Relaxed structures: Mg5Pt6Al

In Mg5Pt6Al, one Pt atom in 12 (13-fold site) was replaced by Fe, Ni or Au. All runs used one cell of 24 atoms, in which the atoms and the lattice relaxed.

Fe substituting for Pt (13-fold site) in Mg5Pt6Al (Immm), 1 in 12, spin-polarized, relaxed in r2SCAN:
24
Lattice="2.0808 3.5314 6.2327 -2.0808 -3.5314 6.2327 4.1539 -7.0583 0" pbc="T T T"
Pt -0.068 -1.844 1.969
Pt 4.153 -5.235 2.093
Mg 2.076 -3.519 2.148
Mg -0.001 -0.06 4.052
Mg 0.001 -3.537 4.204
Mg 4.154 -3.462 4.178
Pt 2.08 -1.705 4.168
Pt 2.142 -5.347 4.265
Mg 2.096 -10.547 6.233
Al 2.058 -7.104 6.233
Pt -0.003 -5.425 6.233
Fe 4.156 -5.423 6.233
Mg 2.055 -3.481 6.233
Pt 4.17 -1.663 6.233
Pt -0.013 -1.591 6.233
Al 2.096 -0.048 6.233
Pt 2.142 -5.347 8.2
Mg 0.001 -3.537 8.261
Mg 4.154 -3.462 8.288
Pt 2.08 -1.705 8.297
Mg -0.001 -0.06 8.413
Mg 2.076 -3.519 10.318
Pt 4.153 -5.235 10.372
Pt -0.068 -1.844 10.496

Fe substituting for Pt (13-fold site) in Mg5Pt6Al (Immm), 1 in 12, spin-polarized, relaxed in PBEsol:
24
Lattice="2.0657 3.544 6.1771 -2.0657 -3.544 6.1771 4.1309 -7.0878 0" pbc="T T T"
Pt -0.056 -1.844 1.961
Pt 4.129 -5.258 2.071
Mg 2.066 -3.535 2.136
Mg -0.001 -0.042 4.04
Pt 2.067 -1.712 4.137
Pt 2.122 -5.373 4.219
Mg 0 -3.551 4.165
Mg 4.132 -3.499 4.16
Mg 2.076 -10.598 6.177
Al 2.067 -7.12 6.177
Pt 0 -5.447 6.177
Fe 4.131 -5.436 6.177
Mg 2.055 -3.509 6.177
Pt 4.143 -1.654 6.177
Pt -0.012 -1.628 6.177
Al 2.064 -0.033 6.177
Pt 2.122 -5.373 8.136
Mg 0 -3.551 8.189
Mg 4.132 -3.499 8.194
Pt 2.067 -1.712 8.217
Mg -0.001 -0.042 8.314
Mg 2.066 -3.535 10.218
Pt 4.129 -5.258 10.283
Pt -0.056 -1.844 10.393

Ni substituting for Pt (13-fold site) in Mg5Pt6Al (Immm), 1 in 12, relaxed in r2SCAN:
24
Lattice="2.0859 3.4864 6.2221 -2.0859 -3.4864 6.2221 4.1716 -6.9727 0" pbc="T T T"
Pt -0.028 -1.807 2.012
Pt 4.171 -5.17 2.057
Mg 2.088 -3.48 2.147
Mg 4.17 -6.969 4.093
Pt 2.115 -5.291 4.211
Mg -0.002 -3.489 4.197
Mg 4.174 -3.49 4.208
Pt 2.087 -1.681 4.183
Al 2.103 -6.963 6.222
Ni 4.171 -5.387 6.222
Pt 0 -5.349 6.222
Mg 2.096 -3.492 6.222
Mg 6.248 -3.489 6.222
Pt -0.006 -1.6 6.222
Pt 4.177 -1.625 6.222
Al 2.067 0.017 6.222
Pt 2.115 -5.291 8.233
Mg -0.002 -3.489 8.248
Mg 4.174 -3.49 8.236
Pt 2.087 -1.681 8.261
Mg 4.17 -6.969 8.351
Mg 2.088 -3.48 10.298
Pt 4.171 -5.17 10.387
Pt -0.028 -1.807 10.432

Ni substituting for Pt (13-fold site) in Mg5Pt6Al (Immm), 1 in 12, relaxed in PBEsol:
24
Lattice="2.0733 3.5041 6.1825 -2.0733 -3.5041 6.1825 4.1474 -7.0086 0" pbc="T T T"
Pt 4.146 -5.195 2.043
Pt -0.025 -1.817 2.004
Mg 2.075 -3.498 2.139
Mg 4.146 -7.003 4.063
Pt 2.1 -5.32 4.18
Mg -0.002 -3.507 4.173
Mg 4.15 -3.51 4.186
Pt 2.074 -1.688 4.159
Al 2.093 -6.997 6.182
Pt 0.001 -5.381 6.182
Ni 4.146 -5.417 6.182
Mg 2.084 -3.513 6.182
Mg 6.21 -3.509 6.182
Pt -0.005 -1.61 6.182
Pt 4.152 -1.626 6.182
Al 2.054 0.02 6.182
Pt 2.1 -5.32 8.185
Mg -0.002 -3.507 8.192
Mg 4.15 -3.51 8.179
Pt 2.074 -1.688 8.206
Mg 4.146 -7.003 8.302
Mg 2.075 -3.498 10.226
Pt 4.146 -5.195 10.322
Pt -0.025 -1.817 10.361

Au substituting for Pt (13-fold site) in Mg5Pt6Al (Immm), 1 in 12, relaxed in r2SCAN:
24
Lattice="2.0898 3.5574 6.2045 -2.0898 -3.5574 6.2045 4.1738 -7.1113 0" pbc="T T T"
Pt -0.002 -1.855 2.022
Pt 4.178 -5.269 2.055
Mg 2.087 -3.563 2.143
Mg 0 -0.02 4.047
Pt 2.087 -5.396 4.188
Mg -0.002 -3.556 4.189
Mg 4.176 -3.516 4.164
Pt 2.084 -1.713 4.159
Al 2.038 -7.166 6.205
Pt -0.002 -5.468 6.205
Au 4.175 -5.424 6.205
Mg -2.059 -3.527 6.205
Mg 2.056 -3.522 6.205
Pt 4.178 -1.672 6.205
Pt -0.003 -1.623 6.205
Al 2.136 -0.049 6.205
Pt 2.087 -5.396 8.221
Mg -0.002 -3.556 8.22
Mg 4.176 -3.516 8.245
Pt 2.084 -1.713 8.25
Mg 0 -0.02 8.362
Mg 2.087 -3.563 10.267
Pt 4.178 -5.269 10.354
Pt -0.002 -1.855 10.387

Au substituting for Pt (13-fold site) in Mg5Pt6Al (Immm), 1 in 12, relaxed in PBEsol:
24
Lattice="2.0756 3.5744 6.1691 -2.0756 -3.5744 6.1691 4.145 -7.1453 0" pbc="T T T"
Pt 4.149 -5.293 2.043
Pt -0.002 -1.864 2.012
Mg 2.072 -3.58 2.136
Mg 0 -0.019 4.019
Mg 4.147 -3.536 4.145
Pt 2.07 -1.72 4.134
Pt 2.072 -5.423 4.163
Mg -0.002 -3.572 4.168
Al 2.026 -7.197 6.169
Pt -0.002 -5.498 6.169
Au 4.146 -5.457 6.169
Mg -2.046 -3.546 6.169
Mg 2.043 -3.54 6.169
Pt 4.149 -1.676 6.169
Pt -0.002 -1.628 6.169
Al 2.119 -0.046 6.169
Pt 2.072 -5.423 8.175
Mg -0.002 -3.572 8.17
Mg 4.147 -3.536 8.194
Pt 2.07 -1.72 8.204
Mg 0 -0.019 8.319
Mg 2.072 -3.58 10.202
Pt 4.149 -5.293 10.295
Pt -0.002 -1.864 10.327
